Relaxed structures: RhSeI

Sheets with different numbers of (100) layers were taken from layered RhSeI, stacked as in the bulk. Indices refer to the conventional cell of the ordered crystal (P21/m). Each sheet stands free in vacuum, and its atoms and in-plane lattice relaxed.

RhSeI (P21/m), relaxed in rev-vdW-DF2 (Quantum ESPRESSO) (doubtful: two programs disagree under rev-vdW-DF2):
{"group": "P2_1/m", "cell": {"a": 6.113, "b": 3.726, "c": 6.74, "beta": 94.53}, "sites": [["I", "2e", 0.2517, 0.75, 0.6], ["Rh", "2e", 0.0093, 0.75, 0.2335], ["Se", "2e", 0.2068, 0.25, 0.0869]]}

RhSeI (P21/m), relaxed in r2SCAN+D3(BJ) (VASP) (doubtful: two programs disagree under rev-vdW-DF2):
{"group": "P2_1/m", "cell": {"a": 6.209, "b": 3.709, "c": 6.685, "beta": 94.37}, "sites": [["I", "2e", 0.2493, 0.75, 0.5997], ["Rh", "2e", 0.0079, 0.75, 0.2337], ["Se", "2e", 0.2036, 0.25, 0.0875]]}

RhSeI (P21/m), relaxed in LDA (GPAW) (doubtful: it relaxed to a cell whose proportions differ from the given one's by over 8%):
{"group": "P2_1/m", "cell": {"a": 5.855, "b": 3.682, "c": 6.685, "beta": 94.53}, "sites": [["I", "2e", 0.2555, 0.75, 0.5999], ["Rh", "2e", 0.0104, 0.75, 0.2338], ["Se", "2e", 0.2109, 0.25, 0.0859]]}

A sheet of RhSeI (P21/m), 1 layer, relaxed in HSE06+D3 (VASP):
6
Lattice="6.6165 0 0 0 3.696 0 0 0 16.0432" pbc="T T F"
I 3.839 2.772 6.465
Se 0.508 0.924 6.783
Rh 5.055 0.924 8.037
Rh 1.561 2.772 8.006
Se 6.109 2.772 9.26
I 2.778 0.924 9.578

A sheet of RhSeI (P21/m), 1 layer, relaxed in rev-vdW-DF2 (Quantum ESPRESSO):
6
Lattice="6.6828 0 0 0 3.7109 0 0 0 16.0432" pbc="T T F"
I 3.858 2.783 6.444
Se 0.509 0.928 6.772
Rh 5.118 0.928 8.048
Rh 1.565 2.783 7.996
Se 6.174 2.783 9.271
I 2.824 0.928 9.6

A sheet of RhSeI (P21/m), 1 layer, relaxed in r2SCAN+D3(BJ) (VASP):
6
Lattice="6.6464 0 0 0 3.7015 0 0 0 16.0432" pbc="T T F"
I 3.843 2.776 6.434
Se 0.509 0.925 6.77
Rh 5.09 0.925 8.045
Rh 1.556 2.776 7.999
Se 6.137 2.776 9.273
I 2.804 0.925 9.609

A sheet of RhSeI (P21/m), 1 layer, relaxed in LDA (GPAW):
6
Lattice="6.6189 0 0 0 3.6573 0 0 0 16.0432" pbc="T T F"
I 3.814 2.743 6.48
Se 0.501 0.914 6.802
Rh 5.067 0.914 8.047
Rh 1.552 2.743 7.996
Se 6.118 2.743 9.242
I 2.805 0.914 9.563

A sheet of RhSeI (P21/m), 2 layers, relaxed in HSE06+D3 (VASP):
12
Lattice="6.626 0 0 0 3.6986 0 0 0 22.0753" pbc="T T F"
I 3.807 2.774 6.301
Se 0.46 0.925 6.614
Rh 1.517 2.774 7.833
Rh 5.02 0.925 7.876
Se 6.08 2.774 9.093
I 2.731 0.925 9.388
I 4.33 2.774 12.687
Se 0.981 0.925 12.983
Rh 5.543 0.925 14.242
Rh 2.041 2.774 14.2
Se 6.6 2.774 15.461
I 3.254 0.925 15.775

A sheet of RhSeI (P21/m), 2 layers, relaxed in rev-vdW-DF2 (Quantum ESPRESSO):
12
Lattice="6.7056 0 0 0 3.7175 0 0 0 22.0753" pbc="T T F"
I 3.854 2.788 6.376
Se 0.47 0.929 6.693
Rh 1.535 2.788 7.909
Rh 5.108 0.929 7.989
Se 6.178 2.788 9.204
I 2.787 0.929 9.495
I 4.358 2.788 12.58
Se 0.967 0.929 12.872
Rh 2.038 2.788 14.086
Rh 5.611 0.929 14.166
Se 6.676 2.788 15.382
I 3.291 0.929 15.699

A sheet of RhSeI (P21/m), 2 layers, relaxed in r2SCAN+D3(BJ) (VASP):
12
Lattice="6.6611 0 0 0 3.7042 0 0 0 22.0753" pbc="T T F"
I 3.824 2.778 6.313
Se 0.465 0.926 6.64
Rh 5.066 0.926 7.931
Rh 1.519 2.778 7.863
Se 6.125 2.778 9.152
I 2.76 0.926 9.452
I 4.338 2.778 12.623
Se 0.973 0.926 12.923
Rh 2.032 2.778 14.145
Rh 5.579 0.926 14.212
Se 6.633 2.778 15.435
I 3.274 0.926 15.763

A sheet of RhSeI (P21/m), 2 layers, relaxed in LDA (GPAW):
12
Lattice="6.6487 0 0 0 3.6666 0 0 0 22.0753" pbc="T T F"
I 3.797 2.75 6.536
Se 0.439 0.917 6.844
Rh 1.501 2.75 8.029
Rh 5.04 0.917 8.112
Se 6.109 2.75 9.294
I 2.748 0.917 9.578
I 4.337 2.75 12.498
Se 0.976 0.917 12.781
Rh 5.583 0.917 14.046
Rh 2.045 2.75 13.963
Se 6.646 2.75 15.231
I 3.288 0.917 15.539
